Monoclinic CuMnZr2F11 from first principles

The starting structure is that of AgPdZr2F11 (C2/m), with Pd replaced by Mn, and Ag replaced by Cu.

VASP relaxed the atoms and the lattice in PBE+U, with PBE PAW potentials (F, Mn_pv, Cu, Zr_sv), a 520 eV cutoff, Gaussian smearing of 0.05 eV, U = 3.9 eV on Mn d and 4×4×3 k-points along the computed cell's own vectors. r2SCAN was run once at that geometry, with no U, from the same starting spins. The spins are collinear and spin–orbit coupling is left out, so no moment has an orbital part. An atom's moment is the part within a sphere round it, so the atoms' moments needn't add up to the cell's. In a test, such moments on V to Ni lay typically 0.2 to 0.4 μB from measured ordered moments.

Computing times, on virtual CPUs of a shared server
Method | k-points | Work | Runs | Total CPU time
PBE+U (VASP) | 4×4×3 | 1 cell of 15 atoms, relaxed | 2 | 36 min
r2SCAN (VASP) | 4×4×3 | 1 cell of 15 atoms, fixed geometry | 1 | 56 min
A total includes any relaxation, mostly from another method's geometry, and further runs for band edges, spin states, other properties or references, whose cells and meshes can differ.

The PBE+U formation energy is against the pure elements, each relaxed by the same method but with no U on Mn. It includes the fitted corrections of Wang et al. (2021) that the Materials Project uses: −0.462 eV for each F and −1.668 eV for each Mn. In a test on known compounds, such values lay typically 0.05 eV per atom from measured enthalpies, and over 0.18 in one case of ten. It doesn't show whether the crystal is stable against other compounds.

The crystal is monoclinic, C2/m (No. 12), with a = 9.132 Å, b = 6.996 Å, c = 7.913 Å, β = 117.1°. These and the sites are of the conventional cell, and the computed one has 15 atoms.

Element | Site | Position | Spin moment in PBE+U (μB) | Spin moment in r2SCAN (μB)
F | 8j | 0.0051, 0.2162, 0.6986 | 0.02 | 0.02
F | 2d | 0, 1/2, 1/2 | 0.00 | 0.00
F | 4g | 0, 0.3345, 0 | 0.00 | 0.00
F | 4i | 0.2603, 0, 0.6415 | 0.01 | 0.02
F | 4i | 0.2441, 0, 0.0974 | 0.00 | 0.00
Mn | 2c | 0, 0, 1/2 | 4.69 | 4.64
Cu | 2a | 0, 0, 0 | 0.00 | 0.00
Zr | 4i | 0.4913, 0, 0.2287 | 0.01 | 0.02

Property | Method and value
Net spin moment of the 15-atom cell | PBE+U gives 5.00 μB, r2SCAN gives 5.00 μB
Formation energy | PBE+U gives −3.497 eV/atom
Volume | PBE+U gives 15.00 Å³ per atom

In PBE+U the state given has parallel spins, and a gap at the computed k-points. Its spins started with sizes of 5 μB on Mn and 1 μB on Cu. The crystal was relaxed from a start with parallel spins. No other order was tried, so the true one is left open. The relaxation kept the symmetry of the atoms and their starting spins. Any distortions of under 0.02 Å were then averaged out.